Computed properties of CoCuAl (Imma)

The starting structure is that of Al2Cu (I4/mcm), with 1/2 of the Al replaced by Co in one ordered arrangement.

How was it computed?
VASP relaxed the cell in PBEsol, with PBE PAW potentials (Al, Co, Cu), a 500 eV cutoff, Gaussian smearing of 0.1 eV. A copy was also relaxed with the machine-learned potential PET-OMat-S.

Computing times, on virtual CPUs of a shared server
Method | k-points | One run
PBEsol (VASP) | 11×11×11 | 3.8 min on 4 CPUs
PET-OMat-S | n/a | under 1 s on 1 CPU
One run is the wall time to compute the 6-atom cell from scratch, at fixed geometry with those k-points, plus any analysis of its bands, orbitals and charges, which differs between methods.

A machine-learned potential finds that this structure, once disturbed, distorts and gains at least 145 meV per atom. The density of states is a broadened average over interpolated bands, and can be 20% or more from the value at the Fermi level itself. Bulk CoCuAl was computed with parallel spins. At its relaxed geometry under PBEsol, one antiparallel start ends about 100 meV per magnetic atom higher, and no other order was tried.

What does the calculation predict?
Property | Method and value
Formation energy (eV/atom) | PBEsol gives −0.094, PET-OMat-S gives −0.074
Spin moment per atom (μB) | PBEsol gives 0.29
Volume per atom (Å³) | PBEsol gives 12.19, PET-OMat-S gives 12.65
Bulk modulus (GPa) | PET-OMat-S gives 137
Density of states at E_F (states/eV per atom) | PBEsol gives 0.61

It has no band gap in PBEsol, and the states at the Fermi level are mainly Co d. The force field EAM disagrees on the volume per atom, giving 13.74 Å³.

What is known of its stability?
At 0 K, PET-OMat-S finds it unstable, with imaginary vibration at the zone centre (down to 76i cm⁻¹).

Where are the atoms?
{"space_group": "Imma (No. 74)", "abc_angstrom": [4.593, 4.707, 6.768], "angles": [90, 90, 90], "sites": [["Al", "4e", 0, 0.75, 0.131], ["Co", "4b", 0, 0, 0.5], ["Cu", "4c", 0.25, 0.25, 0.25]]}